Relaxed structures: Si2GeSn

A uniaxial stress strained Si2GeSn along [0001]. Positive strain is tensile. Indices refer to the conventional cell of the ordered crystal (P3m1). The atoms and the rest of the lattice relaxed, so that the only stress is the imposed one.

Si2GeSn (P3m1), +0.5% uniaxial strain along [0001], relaxed in r2SCAN (VASP):
{"group": "P3m1", "cell": {"a": 4.07, "c": 13.526}, "sites": [["Ge", "1a", 0, 0, 0.0771], ["Ge", "1a", 0, 0, 0.8959], ["Si", "1a", 0, 0, 0.6096], ["Si", "1b", "1/3", "2/3", 0.3453], ["Si", "1c", "2/3", "1/3", 0.6628], ["Si", "1c", "2/3", "1/3", 0.8395], ["Sn", "1a", 0, 0, 0.4167], ["Sn", "1b", "1/3", "2/3", 0.1531]]}

Si2GeSn (P3m1), +0.5% uniaxial strain along [0001], relaxed in LDA (VASP):
{"group": "P3m1", "cell": {"a": 4.032, "c": 13.407}, "sites": [["Ge", "1a", 0, 0, 0.0762], ["Ge", "1a", 0, 0, 0.895], ["Si", "1a", 0, 0, 0.6104], ["Si", "1b", "1/3", "2/3", 0.3453], ["Si", "1c", "2/3", "1/3", 0.6624], ["Si", "1c", "2/3", "1/3", 0.8394], ["Sn", "1a", 0, 0, 0.4177], ["Sn", "1b", "1/3", "2/3", 0.1536]]}

Si2GeSn (P3m1), +1% uniaxial strain along [0001], relaxed in r2SCAN (VASP):
{"group": "P3m1", "cell": {"a": 4.067, "c": 13.594}, "sites": [["Ge", "1a", 0, 0, 0.0769], ["Ge", "1a", 0, 0, 0.896], ["Si", "1a", 0, 0, 0.6095], ["Si", "1b", "1/3", "2/3", 0.3451], ["Si", "1c", "2/3", "1/3", 0.663], ["Si", "1c", "2/3", "1/3", 0.8393], ["Sn", "1a", 0, 0, 0.4169], ["Sn", "1b", "1/3", "2/3", 0.1532]]}

Si2GeSn (P3m1), +1% uniaxial strain along [0001], relaxed in LDA (VASP):
{"group": "P3m1", "cell": {"a": 4.028, "c": 13.473}, "sites": [["Ge", "1a", 0, 0, 0.076], ["Ge", "1a", 0, 0, 0.8951], ["Si", "1a", 0, 0, 0.6103], ["Si", "1b", "1/3", "2/3", 0.3451], ["Si", "1c", "2/3", "1/3", 0.6627], ["Si", "1c", "2/3", "1/3", 0.8392], ["Sn", "1a", 0, 0, 0.4179], ["Sn", "1b", "1/3", "2/3", 0.1538]]}

Si2GeSn (P3m1), +1.5% uniaxial strain along [0001], relaxed in r2SCAN (VASP):
{"group": "P3m1", "cell": {"a": 4.063, "c": 13.661}, "sites": [["Ge", "1a", 0, 0, 0.0767], ["Ge", "1a", 0, 0, 0.8961], ["Si", "1a", 0, 0, 0.6094], ["Si", "1b", "1/3", "2/3", 0.3449], ["Si", "1c", "2/3", "1/3", 0.6632], ["Si", "1c", "2/3", "1/3", 0.8391], ["Sn", "1a", 0, 0, 0.4171], ["Sn", "1b", "1/3", "2/3", 0.1534]]}

Si2GeSn (P3m1), +1.5% uniaxial strain along [0001], relaxed in LDA (VASP):
{"group": "P3m1", "cell": {"a": 4.024, "c": 13.54}, "sites": [["Ge", "1a", 0, 0, 0.0757], ["Ge", "1a", 0, 0, 0.8953], ["Si", "1a", 0, 0, 0.6101], ["Si", "1b", "1/3", "2/3", 0.3449], ["Si", "1c", "2/3", "1/3", 0.6629], ["Si", "1c", "2/3", "1/3", 0.8389], ["Sn", "1a", 0, 0, 0.4181], ["Sn", "1b", "1/3", "2/3", 0.154]]}

Si2GeSn (P3m1), +1.5% uniaxial strain along [0001], other dimensions held, relaxed in r2SCAN (VASP):
{"group": "P3m1", "cell": {"a": 4.074, "c": 13.661}, "sites": [["Ge", "1a", 0, 0, 0.0769], ["Ge", "1a", 0, 0, 0.8961], ["Si", "1a", 0, 0, 0.6094], ["Si", "1b", "1/3", "2/3", 0.345], ["Si", "1c", "2/3", "1/3", 0.6632], ["Si", "1c", "2/3", "1/3", 0.8391], ["Sn", "1a", 0, 0, 0.4169], ["Sn", "1b", "1/3", "2/3", 0.1533]]}

Si2GeSn (P3m1), +1.5% uniaxial strain along [0001], other dimensions held, relaxed in LDA (VASP):
{"group": "P3m1", "cell": {"a": 4.036, "c": 13.54}, "sites": [["Ge", "1a", 0, 0, 0.076], ["Ge", "1a", 0, 0, 0.8953], ["Si", "1a", 0, 0, 0.6101], ["Si", "1b", "1/3", "2/3", 0.345], ["Si", "1c", "2/3", "1/3", 0.6628], ["Si", "1c", "2/3", "1/3", 0.8391], ["Sn", "1a", 0, 0, 0.4178], ["Sn", "1b", "1/3", "2/3", 0.1538]]}
